Relaxed structures: SrCaSi

One point defect at a time was put into SrCaSi: Si vacancy; Sr vacancy; Ca-on-Sr antisite. The perfect cell has 24 atoms. Its lattice was held, and the atoms relaxed.

A neutral Si vacancy in SrCaSi (Pnma), 24-atom cell, relaxed in r2SCAN (VASP):
23
Lattice="-8.0996 4.9388 0 8.0996 4.9388 0 0 -4.9388 -9.1049" pbc="T T T"
Ca -1.201 -1.234 -8.4
Ca -1.201 3.703 -8.4
Si 1.866 -1.26 -8.151
Si 1.866 3.729 -8.151
Sr -3.862 1.235 -7.497
Sr 4.233 1.235 -7.463
Sr 0.204 6.174 -6.166
Sr 0.163 1.235 -6.139
Si -2.17 -1.232 -5.505
Si -2.17 3.702 -5.505
Ca -5.21 3.703 -5.247
Ca 2.89 3.706 -5.247
Ca 5.245 1.235 -3.89
Ca -2.809 1.235 -3.837
Si 2.142 1.235 -3.563
Si 2.229 6.174 -3.559
Sr -0.114 -1.367 -2.995
Sr -0.114 3.837 -2.995
Sr 3.783 3.577 -1.657
Sr -4.317 3.831 -1.657
Si -1.866 6.174 -0.979
Ca 1.076 1.235 -0.658
Ca 1.219 6.174 -0.635

A neutral Sr vacancy in SrCaSi (Pnma), 24-atom cell, spin-polarized, relaxed in r2SCAN (VASP):
23
Lattice="-8.0996 4.9388 0 8.0996 4.9388 0 0 -4.9388 -9.1049" pbc="T T T"
Ca -1.359 -1.121 -8.367
Ca -1.359 3.59 -8.367
Si 1.741 -1.141 -8.164
Si 1.741 3.611 -8.164
Sr 4.174 1.235 -7.477
Sr 0.099 6.174 -6.163
Sr 0.253 1.235 -6.123
Si -2.073 -1.282 -5.418
Ca -5.117 3.476 -5.425
Si -2.073 3.751 -5.418
Ca 2.982 3.932 -5.425
Ca -2.806 1.235 -3.913
Ca 5.197 1.235 -3.924
Si 2.194 1.235 -3.577
Si 2.177 6.174 -3.54
Sr -0.109 -1.188 -2.873
Sr -0.109 3.657 -2.873
Sr -4.245 3.735 -1.663
Sr 3.854 3.674 -1.663
Si -1.814 6.174 -1.146
Si -1.913 1.235 -0.892
Ca 1.203 6.174 -0.687
Ca 1.234 1.235 -0.536

A neutral Sr vacancy in SrCaSi (Pnma), 24-atom cell, spin-polarized, relaxed in PBEsol (VASP) (doubtful):
23
Lattice="-7.9786 4.8908 0 7.9786 4.8908 0 0 -4.8908 -9.0159" pbc="T T T"
Ca -1.407 -1.066 -8.27
Ca -1.407 3.512 -8.27
Si 1.697 -1.123 -8.089
Si 1.697 3.568 -8.089
Sr 4.089 1.223 -7.395
Sr 0.254 1.223 -6.084
Sr 0.092 6.114 -6.141
Si -2.025 -1.273 -5.355
Ca -5.032 3.414 -5.395
Si -2.025 3.719 -5.355
Ca 2.946 3.923 -5.395
Ca -2.722 1.223 -3.87
Ca 5.163 1.223 -3.872
Si 2.161 1.223 -3.54
Si 2.174 6.114 -3.502
Sr -0.102 -1.207 -2.82
Sr -0.102 3.652 -2.82
Sr 3.813 3.639 -1.663
Sr -4.166 3.698 -1.663
Si -1.829 6.114 -1.118
Si -1.878 1.223 -0.874
Ca 1.159 6.114 -0.695
Ca 1.266 1.223 -0.525

A neutral Ca-on-Sr antisite in SrCaSi (Pnma), 24-atom cell, relaxed in r2SCAN (VASP):
24
Lattice="-8.0996 4.9388 0 8.0996 4.9388 0 0 -4.9388 -9.1049" pbc="T T T"
Ca -1.208 -1.236 -8.418
Ca -1.208 3.705 -8.418
Si 1.897 -1.25 -8.146
Si 1.897 3.72 -8.146
Ca -3.85 1.235 -7.524
Sr 4.225 1.235 -7.47
Sr 0.163 1.235 -6.178
Sr 0.197 6.174 -6.194
Si -2.177 -1.224 -5.516
Si -2.177 3.693 -5.516
Ca -5.235 3.682 -5.245
Ca 2.864 3.726 -5.245
Ca -2.882 1.235 -3.895
Ca 5.246 1.235 -3.878
Si 2.176 1.235 -3.606
Si 2.143 6.174 -3.579
Sr -0.174 -1.212 -2.919
Sr -0.174 3.681 -2.919
Sr -4.223 3.712 -1.62
Sr 3.877 3.696 -1.62
Si -1.876 1.235 -0.962
Si -1.915 6.174 -0.912
Ca 1.219 1.235 -0.667
Ca 1.193 6.174 -0.668

A neutral Ca-on-Sr antisite in SrCaSi (Pnma), 24-atom cell, relaxed in PBEsol (VASP):
24
Lattice="-7.9786 4.8908 0 7.9786 4.8908 0 0 -4.8908 -9.0159" pbc="T T T"
Ca -1.199 -1.223 -8.34
Ca -1.199 3.668 -8.34
Si 1.873 -1.238 -8.061
Si 1.873 3.684 -8.061
Ca -3.797 1.223 -7.435
Sr 4.162 1.223 -7.389
Sr 0.16 1.223 -6.125
Sr 0.192 6.114 -6.143
Si -2.142 -1.211 -5.468
Si -2.142 3.657 -5.468
Ca -5.168 3.648 -5.19
Ca 2.811 3.688 -5.19
Ca -2.829 1.223 -3.859
Ca 5.181 1.223 -3.843
Si 2.142 1.223 -3.565
Si 2.107 6.114 -3.541
Sr -0.172 -1.201 -2.882
Sr -0.172 3.646 -2.882
Sr -4.159 3.678 -1.612
Sr 3.82 3.659 -1.612
Si -1.85 1.223 -0.959
Si -1.89 6.114 -0.911
Ca 1.212 1.223 -0.658
Ca 1.186 6.114 -0.659
